Relaxed structures: Cu3SbS4

In Cu3SbS4, one Sb atom in 4 was replaced by In or Te. All runs used one cell of 32 atoms, in which the atoms and the lattice relaxed.

In substituting for Sb in Cu3SbS4 (I-42m), 1 in 4, relaxed in r2SCAN (our DFT code):
{"group": "I-4m2", "cell": {"a": 7.581, "c": 21.501}, "sites": [["Cu", "4e", 0, 0, 0.2525], ["Cu", "4f", 0, 0.5, 0.0004], ["Cu", "16j", 0.2479, 0.2518, 0.1245], ["In", "2b", 0, 0, 0.5], ["S", "8i", 0, 0.2342, 0.1856], ["S", "8i", 0, 0.2394, 0.6822], ["S", "8i", 0, 0.2631, 0.934], ["S", "8i", 0, 0.2648, 0.4336], ["Sb", "2a", 0, 0, 0], ["Sb", "2c", 0, 0.5, 0.25], ["Sb", "2d", 0, 0.5, 0.75]]}

In substituting for Sb in Cu3SbS4 (I-42m), 1 in 4, relaxed in PBEsol (our DFT code):
{"group": "I-4m2", "cell": {"a": 7.529, "c": 21.297}, "sites": [["Cu", "4e", 0, 0, 0.2524], ["Cu", "4f", 0, 0.5, 0.0002], ["Cu", "16j", 0.2477, 0.2511, 0.1246], ["In", "2b", 0, 0, 0.5], ["S", "8i", 0, 0.2298, 0.1844], ["S", "8i", 0, 0.2351, 0.6814], ["S", "8i", 0, 0.2668, 0.4333], ["S", "8i", 0, 0.2671, 0.9332], ["Sb", "2a", 0, 0, 0], ["Sb", "2c", 0, 0.5, 0.25], ["Sb", "2d", 0, 0.5, 0.75]]}

In substituting for Sb in Cu3SbS4 (I-42m), 1 in 4, relaxed in BEEF-vdW (VASP):
{"group": "I-4m2", "cell": {"a": 7.714, "c": 21.886}, "sites": [["Cu", "4e", 0, 0, 0.2522], ["Cu", "4f", 0, 0.5, 0.0006], ["Cu", "16j", 0.2474, 0.2518, 0.3757], ["In", "2b", 0, 0, 0.5], ["S", "8i", 0, 0.2354, 0.1857], ["S", "8i", 0, 0.2402, 0.6826], ["S", "8i", 0, 0.2617, 0.9342], ["S", "8i", 0, 0.2637, 0.434], ["Sb", "2a", 0, 0, 0], ["Sb", "2c", 0, 0.5, 0.25], ["Sb", "2d", 0, 0.5, 0.75]]}

In substituting for Sb in Cu3SbS4 (I-42m), 1 in 4, relaxed in HSE06 (our DFT code):
{"group": "I-4m2", "cell": {"a": 7.611, "c": 21.681}, "sites": [["Cu", "4e", 0, 0, 0.2535], ["Cu", "4f", 0, 0.5, 0.0022], ["Cu", "16j", 0.2464, 0.2531, 0.1246], ["In", "2b", 0, 0, 0.5], ["S", "8i", 0, 0.2404, 0.1879], ["S", "8i", 0, 0.2478, 0.6834], ["S", "8i", 0, 0.2556, 0.9356], ["S", "8i", 0, 0.2616, 0.4336], ["Sb", "2a", 0, 0, 0], ["Sb", "2c", 0, 0.5, 0.25], ["Sb", "2d", 0, 0.5, 0.75]]}

Te substituting for Sb in Cu3SbS4 (I-42m), 1 in 4, relaxed in r2SCAN (our DFT code):
{"group": "I-4m2", "cell": {"a": 7.617, "c": 21.507}, "sites": [["Cu", "4e", 0, 0, 0.2519], ["Cu", "4f", 0, 0.5, 0.5004], ["Cu", "16j", 0.2482, 0.251, 0.1252], ["S", "8i", 0, 0.2354, 0.1858], ["S", "8i", 0, 0.2394, 0.6831], ["S", "8i", 0, 0.2614, 0.9338], ["S", "8i", 0, 0.2744, 0.4316], ["Sb", "2a", 0, 0, 0], ["Sb", "2c", 0, 0.5, 0.25], ["Sb", "2d", 0, 0.5, 0.75], ["Te", "2b", 0, 0, 0.5]]}

Te substituting for Sb in Cu3SbS4 (I-42m), 1 in 4, relaxed in PBEsol (our DFT code):
{"group": "I-4m2", "cell": {"a": 7.567, "c": 21.286}, "sites": [["Cu", "4e", 0, 0, 0.2516], ["Cu", "4f", 0, 0.5, 0.501], ["Cu", "16j", 0.2485, 0.2505, 0.1253], ["S", "8i", 0, 0.2306, 0.1844], ["S", "8i", 0, 0.2337, 0.6822], ["S", "8i", 0, 0.2659, 0.9327], ["S", "8i", 0, 0.277, 0.4312], ["Sb", "2a", 0, 0, 0], ["Sb", "2c", 0, 0.5, 0.25], ["Sb", "2d", 0, 0.5, 0.75], ["Te", "2b", 0, 0, 0.5]]}

Te substituting for Sb in Cu3SbS4 (I-42m), 1 in 4, relaxed in BEEF-vdW (VASP):
{"group": "I-4m2", "cell": {"a": 7.753, "c": 21.88}, "sites": [["Cu", "4e", 0, 0, 0.2514], ["Cu", "4f", 0, 0.5, 0.5002], ["Cu", "16j", 0.2488, 0.2507, 0.1251], ["S", "8i", 0, 0.2365, 0.1856], ["S", "8i", 0, 0.2396, 0.6835], ["S", "8i", 0, 0.2608, 0.9341], ["S", "8i", 0, 0.2717, 0.4321], ["Sb", "2a", 0, 0, 0], ["Sb", "2c", 0, 0.5, 0.25], ["Sb", "2d", 0, 0.5, 0.75], ["Te", "2b", 0, 0, 0.5]]}

Te substituting for Sb in Cu3SbS4 (I-42m), 1 in 4, relaxed in HSE06 (our DFT code):
{"group": "I-4m2", "cell": {"a": 7.66, "c": 21.618}, "sites": [["Cu", "4e", 0, 0, 0.2514], ["Cu", "4f", 0, 0.5, 0.0002], ["Cu", "16j", 0.2482, 0.2517, 0.1252], ["S", "8i", 0, 0.2443, 0.1869], ["S", "8i", 0, 0.2475, 0.685], ["S", "8i", 0, 0.2529, 0.9354], ["S", "8i", 0, 0.2656, 0.4337], ["Sb", "2a", 0, 0, 0], ["Sb", "2c", 0, 0.5, 0.25], ["Sb", "2d", 0, 0.5, 0.75], ["Te", "2b", 0, 0, 0.5]]}
